Crystal record: SnGe2ZnO4 (Pm)

This crystal was derived from Sn3ZnO4 (Pm; itself made from SnO by substitution) by replacing 66.7% of the Sn by Ge in an ordered pattern.

How was it computed?
Structure relaxed by rVV10 in our DFT code. Also run on that structure: the hybrid HSE06 (VASP). Relaxed separately: r2SCAN+rVV10 (our DFT code).

Computing times, on virtual CPUs of a shared AMD EPYC server
Method | k-points | One run
rVV10 (our DFT code) | 6×8×3 | 46 s on 1 CPU
r2SCAN+rVV10 (our DFT code) | 6×8×3 | 49 s on 1 CPU
DD-RSH-CAM (our DFT code) | 3×4×2 | 74 s on 1 CPU
HSE06 (VASP) | 3×4×2 | not given
One run is the wall time to compute the 8-atom cell from scratch, at fixed geometry with those k-points, plus any analysis of its bands, orbitals and charges, which differs between methods. One run of DD-RSH-CAM (our DFT code) leaves out the run for its permittivity.

The geometry comes from the rVV10 functional, which tends to make lattice constants too large, by up to about 3%.

Where are the atoms?
The crystal is monoclinic, Pm (No. 6), with a = 4.552 Å, b = 3.245 Å, c = 9.416 Å, β = 100.6°. Its sites are O 1a (0.683, 0, 0.596), 1b (0.004, 1/2, 0.831), 1a (0.088, 0, 0.103), 1b (0.178, 1/2, 0.355); Zn 1b (0.527, 1/2, 0.503); Ge 1a (0.736, 0, 0.803), 1a (0.940, 0, 0.280); Sn 1b (0.344, 1/2, 0.028).

What does the calculation predict?
Property | rVV10 | HSE06 | r2SCAN+rVV10
Band gap (eV) | 1.16 | 1.79 | 0.92
Formation energy (eV/atom) | −1.298 | n/a | −1.270
Volume per atom (Å³) | 17.09 | n/a | 15.73
Bulk modulus (GPa) | 28 | n/a | n/a
Harmonic-mean electron mass (m_e) | 0.617 | n/a | 0.495
Harmonic-mean hole mass (m_e) | 0.63 | n/a | 0.51

In rVV10 the gap is indirect. LDA in the program VASP disagrees on the band gap, giving 0.25 eV.

What is known of its stability?
At 0 K, rVV10 finds no imaginary vibration at the zone centre, though r2SCAN+rVV10 finds it unstable against strain.